Relaxed structures: SnSi7

One point defect at a time was put into SnSi7: Si vacancy (site 3 of 5); Sn vacancy. The perfect cell has 32 atoms. Its lattice was held, and the atoms relaxed.

A neutral Si vacancy (site 3 of 5) in SnSi7 (Pmm2), 32-atom cell, relaxed in PBE:
{"group": "Fmm2", "cell": {"a": 15.849, "b": 15.871, "c": 11.234}, "sites": [["Si", "4a", 0, 0, 0.8683], ["Si", "8b", 0.25, 0.25, 0.3941], ["Si", "8c", 0, 0.1178, 0.0015], ["Si", "8c", 0, 0.1236, 0.4993], ["Si", "8c", 0, 0.2479, 0.8942], ["Si", "8d", 0.121, 0, 0.2578], ["Si", "8d", 0.1245, 0, 0.748], ["Si", "8d", 0.2497, 0, 0.3673], ["Si", "16e", 0.1244, 0.1129, 0.1216], ["Si", "16e", 0.125, 0.115, 0.6156], ["Si", "16e", 0.2491, 0.1192, 0.999], ["Sn", "16e", 0.1245, 0.2494, 0.2482]]}

A neutral Sn vacancy in SnSi7 (Pmm2), 32-atom cell, relaxed in PBE:
{"group": "Fmm2", "cell": {"a": 15.849, "b": 15.871, "c": 11.234}, "sites": [["Si", "8b", 0.25, 0.25, 0.1221], ["Si", "8c", 0, 0.1127, 0.9894], ["Si", "8c", 0, 0.1441, 0.5013], ["Si", "8c", 0, 0.2332, 0.1251], ["Si", "8d", 0.0849, 0, 0.2737], ["Si", "8d", 0.1365, 0, 0.7602], ["Si", "16e", 0.1218, 0.1282, 0.3796], ["Si", "16e", 0.1246, 0.2462, 0.245], ["Si", "16e", 0.1248, 0.1286, 0.87], ["Si", "16e", 0.2477, 0.1315, 0.9928], ["Sn", "4a", 0, 0, 0.6245], ["Sn", "8d", 0.224, 0, 0.1286]]}
